Relaxed structures: LaSc2BiO6

In LaSc2BiO6, every Sc atom was replaced by Al or Ti. Each began in the structure of LaSc2BiO6, and the atoms and the lattice relaxed within its symmetry.

LaAl2BiO6 (R32), held on the lattice of LaSc2BiO6, relaxed in PBE:
{"group": "R32", "cell": {"a": 5.785, "c": 13.949}, "sites": [["Al", "6c", 0, 0, 0.2486], ["Bi", "3a", 0, 0, 0], ["La", "3b", 0, 0, 0.5], ["O", "9d", 0, 0.427, 0], ["O", "9e", 0, 0.5666, 0.5]]}
